Crystal record: NbVO5 (P4/nmm)

The starting structure is Materials Project mp-2236644.

VASP relaxed the cell in HSE06, with PBE PAW potentials (O, V_sv, Nb_sv), a 520 eV cutoff, Gaussian smearing of 0.02 eV, 25% exact exchange screened at 0.2 1/Å, Pulay mixing, and energies, forces and stresses corrected to twice the k-points along each axis by r2SCAN's change. That geometry also served for local-orbital PBEsol+U (SIESTA; U = 2.5 eV on V 3d). A copy was also relaxed with r2SCAN (VASP).

Computing times, on virtual CPUs of a shared Intel Xeon server
Method | k-points | One run
HSE06 (VASP) | 2×2×3 | not given
r2SCAN (VASP) | 4×4×6 | not given
PBEsol+U (SIESTA) | 4×4×6 | 54 s on 4 CPUs
HSEsol (VASP) | 2×2×4 | not given
One run is the wall time to compute the 14-atom cell from scratch, at fixed geometry with those k-points, plus any analysis of its bands, orbitals and charges, which differs between methods. Semilocal runs correct the energies, forces and stresses of HSE06 (VASP) for a coarse k-mesh, and a single run's time leaves them out.

The HSE06 k-mesh is coarse, which can put its gap about 0.1 eV off.

The crystal is tetragonal (P4/nmm). Its primitive cell in fractional coordinates:
a, b, c = 6.745, 6.745, 4.122 Å; α, β, γ = 90°, 90°, 90°
O 0.5 0 0.7252
O 0 0.5 0.2748
O 0.5 0.2911 0.2287
O 0 0.2089 0.7713
O 0.2089 0 0.2287
O 0.2911 0.5 0.7713
O 0.5 0.7089 0.2287
O 0 0.7911 0.7713
O 0.7911 0 0.2287
O 0.7089 0.5 0.7713
V 0 0 0
V 0.5 0.5 0
Nb 0.5 0 0.3013
Nb 0 0.5 0.6987

Nb has 5 O at 1.75 to 1.99 Å; V has 4 O at 1.70 Å.

Band gap (eV): HSE06 gives 3.13, r2SCAN gives 2.07, PBEsol+U gives 1.81
Formation energy (eV/atom): HSE06 gives −2.637, r2SCAN gives −2.754
Volume per atom (Å³): HSE06 gives 13.40, r2SCAN gives 13.39

In HSE06 the gap is direct; the valence edge is mainly O p; the conduction edge is mainly V d and Nb d.

At 0 K, PBEsol in the program Quantum ESPRESSO finds a vibration that is very soft or unstable.